Relaxed structures: SiGe

In SiGe, one Ge atom in 24 (site 1 of 3) was replaced by As or Sn. All runs used one cell of 48 atoms, in which the atoms and the lattice relaxed.

SiGe (P-6m2), relaxed in r2SCAN (VASP):
{"group": "P-6m2", "cell": {"a": 3.906, "c": 19.349}, "sites": [["Ge", "2g", 0, 0, 0.103], ["Ge", "2g", 0, 0, 0.2305], ["Ge", "2h", "1/3", "2/3", 0.3967], ["Si", "2g", 0, 0, 0.439], ["Si", "2h", "1/3", "2/3", 0.0611], ["Si", "2h", "1/3", "2/3", 0.2721]]}

SiGe (P-6m2), relaxed in PBEsol (GPAW):
{"group": "P-6m2", "cell": {"a": 3.915, "c": 19.366}, "sites": [["Ge", "2g", 0, 0, 0.1029], ["Ge", "2g", 0, 0, 0.2305], ["Ge", "2h", "1/3", "2/3", 0.3968], ["Si", "2g", 0, 0, 0.439], ["Si", "2h", "1/3", "2/3", 0.0611], ["Si", "2h", "1/3", "2/3", 0.2721]]}

As substituting for Ge (site 1 of 3) in SiGe (P-6m2), 1 in 24, spin-polarized, relaxed in r2SCAN (VASP):
{"group": "P3m1", "cell": {"a": 7.816, "c": 19.357}, "sites": [["As", "1a", 0, 0, 0.1021], ["Ge", "1a", 0, 0, 0.2327], ["Ge", "1a", 0, 0, 0.7696], ["Ge", "1a", 0, 0, 0.8975], ["Ge", "1c", "2/3", "1/3", 0.3976], ["Ge", "1c", "2/3", "1/3", 0.6028], ["Ge", "3d", 0.1664, 0.3329, 0.3971], ["Ge", "3d", 0.1666, 0.3333, 0.6032], ["Ge", "3d", 0.5001, 0.0001, 0.7694], ["Ge", "3d", 0.5001, 0.0003, 0.8971], ["Ge", "3d", 0.5005, 0.0011, 0.2306], ["Ge", "3d", 0.5012, 0.0024, 0.1034], ["Si", "1a", 0, 0, 0.4393], ["Si", "1a", 0, 0, 0.5611], ["Si", "1c", "2/3", "1/3", 0.0601], ["Si", "1c", "2/3", "1/3", 0.2731], ["Si", "1c", "2/3", "1/3", 0.7277], ["Si", "1c", "2/3", "1/3", 0.9383], ["Si", "3d", 0.0002, 0.5001, 0.4392], ["Si", "3d", 0.0002, 0.5001, 0.561], ["Si", "3d", 0.1666, 0.3332, 0.7279], ["Si", "3d", 0.1671, 0.3341, 0.9386], ["Si", "3d", 0.1676, 0.3352, 0.2722], ["Si", "3d", 0.1705, 0.341, 0.0598]]}

As substituting for Ge (site 1 of 3) in SiGe (P-6m2), 1 in 24, spin-polarized, relaxed in PBEsol (GPAW):
{"group": "P3m1", "cell": {"a": 7.834, "c": 19.37}, "sites": [["As", "1a", 0, 0, 0.1017], ["Ge", "1a", 0, 0, 0.2323], ["Ge", "1a", 0, 0, 0.7696], ["Ge", "1a", 0, 0, 0.8976], ["Ge", "1c", "2/3", "1/3", 0.3979], ["Ge", "1c", "2/3", "1/3", 0.6026], ["Ge", "3d", 0.1663, 0.3327, 0.3971], ["Ge", "3d", 0.1666, 0.3332, 0.6031], ["Ge", "3d", 0.5001, 0.0001, 0.7694], ["Ge", "3d", 0.5001, 0.0003, 0.8972], ["Ge", "3d", 0.5007, 0.0013, 0.2307], ["Ge", "3d", 0.5014, 0.0027, 0.1035], ["Si", "1a", 0, 0, 0.4394], ["Si", "1a", 0, 0, 0.5611], ["Si", "1c", "2/3", "1/3", 0.0598], ["Si", "1c", "2/3", "1/3", 0.2733], ["Si", "1c", "2/3", "1/3", 0.7276], ["Si", "1c", "2/3", "1/3", 0.9384], ["Si", "3d", 0.0003, 0.5001, 0.561], ["Si", "3d", 0.0004, 0.5002, 0.4392], ["Si", "3d", 0.1666, 0.3332, 0.7279], ["Si", "3d", 0.1669, 0.3339, 0.9386], ["Si", "3d", 0.1676, 0.3351, 0.272], ["Si", "3d", 0.1703, 0.3405, 0.0599]]}

Sn substituting for Ge (site 1 of 3) in SiGe (P-6m2), 1 in 24, relaxed in r2SCAN (VASP):
{"group": "P3m1", "cell": {"a": 7.84, "c": 19.416}, "sites": [["Ge", "1a", 0, 0, 0.2379], ["Ge", "1a", 0, 0, 0.7697], ["Ge", "1a", 0, 0, 0.8973], ["Ge", "1c", "2/3", "1/3", 0.397], ["Ge", "1c", "2/3", "1/3", 0.6033], ["Ge", "3d", 0.0003, 0.5002, 0.2306], ["Ge", "3d", 0.0005, 0.5002, 0.1027], ["Ge", "3d", 0.1664, 0.3328, 0.6033], ["Ge", "3d", 0.1675, 0.3351, 0.3981], ["Ge", "3d", 0.5001, 0.0003, 0.7685], ["Ge", "3d", 0.5004, 0.0008, 0.8955], ["Si", "1a", 0, 0, 0.439], ["Si", "1a", 0, 0, 0.5609], ["Si", "1c", "2/3", "1/3", 0.0606], ["Si", "1c", "2/3", "1/3", 0.2721], ["Si", "1c", "2/3", "1/3", 0.7273], ["Si", "1c", "2/3", "1/3", 0.9382], ["Si", "3d", 0.1664, 0.3328, 0.7276], ["Si", "3d", 0.1678, 0.3357, 0.9372], ["Si", "3d", 0.168, 0.336, 0.274], ["Si", "3d", 0.1734, 0.3469, 0.0586], ["Si", "3d", 0.5001, 0.0002, 0.5616], ["Si", "3d", 0.5003, 0.0005, 0.4399], ["Sn", "1a", 0, 0, 0.1043]]}

Sn substituting for Ge (site 1 of 3) in SiGe (P-6m2), 1 in 24, relaxed in PBEsol (GPAW):
{"group": "P3m1", "cell": {"a": 7.857, "c": 19.429}, "sites": [["Ge", "1a", 0, 0, 0.2379], ["Ge", "1a", 0, 0, 0.7698], ["Ge", "1a", 0, 0, 0.8975], ["Ge", "1c", "2/3", "1/3", 0.397], ["Ge", "1c", "2/3", "1/3", 0.6032], ["Ge", "3d", 0.0002, 0.5001, 0.2305], ["Ge", "3d", 0.0003, 0.5001, 0.1027], ["Ge", "3d", 0.1664, 0.3327, 0.6032], ["Ge", "3d", 0.1676, 0.3351, 0.3982], ["Ge", "3d", 0.5001, 0.0003, 0.7684], ["Ge", "3d", 0.5004, 0.0008, 0.8955], ["Si", "1a", 0, 0, 0.4388], ["Si", "1a", 0, 0, 0.5607], ["Si", "1c", "2/3", "1/3", 0.0606], ["Si", "1c", "2/3", "1/3", 0.2721], ["Si", "1c", "2/3", "1/3", 0.7273], ["Si", "1c", "2/3", "1/3", 0.9383], ["Si", "3d", 0.1663, 0.3327, 0.7277], ["Si", "3d", 0.1678, 0.3356, 0.9372], ["Si", "3d", 0.1681, 0.3362, 0.2739], ["Si", "3d", 0.1732, 0.3463, 0.0586], ["Si", "3d", 0.5, 0.0001, 0.5616], ["Si", "3d", 0.5003, 0.0007, 0.44], ["Sn", "1a", 0, 0, 0.1043]]}
